Relaxed structures: SiC

Biaxial strain was applied to SiC in the (0001) plane. Positive strain is tensile. The atoms and the rest of the lattice relaxed, so that the only stress is the imposed one.

SiC (P63mc), -1% biaxial strain in the (0001) plane, relaxed in PBEsol (VASP):
{"group": "P6_3mc", "cell": {"a": 3.05, "c": 20.192}, "sites": [["C", "2a", 0, 0, 0.0937], ["C", "2b", "1/3", "2/3", 0.3439], ["C", "2b", "1/3", "2/3", 0.7186], ["C", "2b", "1/3", "2/3", 0.9688], ["Si", "2a", 0, 0, 0.0003], ["Si", "2b", "1/3", "2/3", 0.2503], ["Si", "2b", "1/3", "2/3", 0.6252], ["Si", "2b", "1/3", "2/3", 0.8753]]}

SiC (P63mc), +2% biaxial strain in the (0001) plane, other dimensions held, relaxed in PBEsol (VASP):
{"group": "P6_3mc", "cell": {"a": 3.143, "c": 20.148}, "sites": [["C", "2a", 0, 0, 0.0941], ["C", "2b", "1/3", "2/3", 0.3444], ["C", "2b", "1/3", "2/3", 0.7189], ["C", "2b", "1/3", "2/3", 0.9691], ["Si", "2a", 0, 0, 0.4999], ["Si", "2b", "1/3", "2/3", 0.2499], ["Si", "2b", "1/3", "2/3", 0.6248], ["Si", "2b", "1/3", "2/3", 0.875]]}
